Crystal record: GaBi3SeTe5 (Pm)

This crystal was built from InSb3SeTe5 (Pm; itself made from Sb2Te3 by substitution) by replacing In by Ga, then replacing Sb by Bi.

Structure relaxed by r2SCAN+rVV10 in our DFT code. Also run on that structure: the hybrid HSE06 (our DFT code) and r2SCAN+SOC (our DFT code). Relaxed separately: rVV10 (our DFT code).

Computing times, on virtual CPUs of a shared Intel Xeon server
Method | k-points | One run
r2SCAN+rVV10 (our DFT code) | 5×8×3 | 3.4 min on 2 CPUs
rVV10 (our DFT code) | 5×8×3 | 2.8 min on 2 CPUs
SCAN+rVV10 (VASP) | 5×8×3 | not given
r2SCAN+SOC (our DFT code) | 5×8×3 | 4.1 min on 4 CPUs
HSE06 (our DFT code) | 5×8×3 | 3.2 min on 8 CPUs
MN12-SX (VASP) | 3×4×2 | not given
One run is the wall time to compute the 10-atom cell from scratch, at fixed geometry with those k-points, plus any analysis of its bands, orbitals and charges, which differs between methods.

The crystal is monoclinic (Pm). Its primitive cell in extended XYZ format, in Å:
10
Lattice="7.4657 0 0.1206 0 4.2005 0 -2.3309 0 10.3261" pbc="T T T"
Se 0.155 0 0.135
Ga 2.328 0 8.121
Bi 2.527 0 1.898
Bi -1.201 2.1 8.556
Bi 6.315 2.1 2.109
Te 5.016 0 3.82
Te 0.069 0 6.716
Te 1.353 2.1 3.712
Te 3.724 2.1 6.975
Te 1.655 2.1 10.13

Ga has 5 Te at 2.66 to 2.98 Å.

Property | Method and value
Band gap (eV) | r2SCAN+rVV10 gives 0.26, HSE06 gives 0.50, rVV10 gives 0.04, r2SCAN+SOC gives 0.07
Formation energy (eV/atom) | r2SCAN+rVV10 gives −0.275, rVV10 gives −0.226
Volume per atom (Å³) | r2SCAN+rVV10 gives 32.50, rVV10 gives 33.65
Harmonic-mean electron mass (m_e) | HSE06 gives 0.241
Harmonic-mean hole mass (m_e) | HSE06 gives 0.35
Highest TO phonon at Γ (cm⁻¹) | r2SCAN+rVV10 gives 185, rVV10 gives 167

At 0 K, r2SCAN+rVV10 finds it unstable, with imaginary vibration at the zone centre (down to 38i cm⁻¹).